Relaxed structures: Ir4Rh3

Films of Ir4Rh3 were cut with (001) or (101) faces. Each has the bulk's composition, and bare surfaces. Indices refer to the conventional cell of the ordered crystal (I4/mmm). On the cubic axes of the simpler crystal in which Rh and Ir aren't told apart, (001) is of the type {100} and (101) is of the type {771}. The in-plane lattice was held at the bulk's, and all atoms relaxed.

Ir4Rh3 (I4/mmm), relaxed in PBEsol (Quantum ESPRESSO):
{"group": "I4/mmm", "cell": {"a": 2.695, "c": 26.673}, "sites": [["Ir", "4e", 0, 0, 0.1429], ["Ir", "4e", 0, 0, 0.4278], ["Rh", "2a", 0, 0, 0], ["Rh", "4e", 0, 0, 0.286]]}

The (001) surface of Ir4Rh3 (I4/mmm), 13.3 Å film, relaxed in r2SCAN (VASP):
7
Lattice="2.7099 0 0 0 2.7099 0 0 0 24.4172" pbc="T T F"
Rh 0 0 6.538
Ir 1.355 1.355 8.367
Ir 0 0 10.269
Rh 1.355 1.355 12.209
Ir 0 0 14.149
Ir 1.355 1.355 16.051
Rh 0 0 17.879

The (001) surface of Ir4Rh3 (I4/mmm), 13.3 Å film, relaxed in PBEsol (Quantum ESPRESSO):
7
Lattice="2.6947 0 0 0 2.6947 0 0 0 24.4172" pbc="T T F"
Rh 0 0 6.571
Ir 1.347 1.347 8.389
Ir 0 0 10.281
Rh 1.347 1.347 12.209
Ir 0 0 14.137
Ir 1.347 1.347 16.028
Rh 0 0 17.846

The (101) surface of Ir4Rh3 (I4/mmm), 8.0 Å film, relaxed in r2SCAN (VASP):
21
Lattice="2.7099 0 0 -1.3549 13.4874 0 0 0 20.6578" pbc="T T F"
Ir 1.355 1.733 6.649
Rh 1.355 5.553 6.996
Ir 1.355 9.373 7.387
Rh 1.355 13.209 7.687
Ir 0 3.541 8.008
Rh 0 7.343 8.405
Ir 0 11.187 8.73
Ir 1.355 1.51 9.208
Rh 1.355 5.308 9.55
Ir 1.355 9.135 9.936
Rh 1.355 12.942 10.329
Ir 0 3.261 10.722
Rh 0 7.089 11.108
Ir 0 10.887 11.45
Ir 1.355 1.21 11.928
Rh 1.355 5.053 12.253
Ir 1.355 8.856 12.65
Rh 1.355 12.675 12.971
Ir 0 3.024 13.271
Rh 0 6.843 13.661
Ir 0 10.664 14.009

The (101) surface of Ir4Rh3 (I4/mmm), 8.0 Å film, relaxed in PBEsol (Quantum ESPRESSO):
21
Lattice="2.6947 0 0 -1.3474 13.4043 0 0 0 20.6578" pbc="T T F"
Ir 1.347 1.731 6.667
Rh 1.347 5.518 7.012
Ir 1.347 9.316 7.396
Rh 1.347 13.132 7.697
Ir 0 3.522 8.03
Rh 0 7.301 8.411
Ir 0 11.113 8.743
Ir 1.347 1.497 9.22
Rh 1.347 5.277 9.564
Ir 1.347 9.076 9.945
Rh 1.347 12.862 10.329
Ir 0 3.244 10.713
Rh 0 7.043 11.094
Ir 0 10.824 11.438
Ir 1.347 1.207 11.915
Rh 1.347 5.019 12.247
Ir 1.347 8.798 12.628
Rh 1.347 12.593 12.961
Ir 0 3.004 13.262
Rh 0 6.803 13.646
Ir 0 10.589 13.991
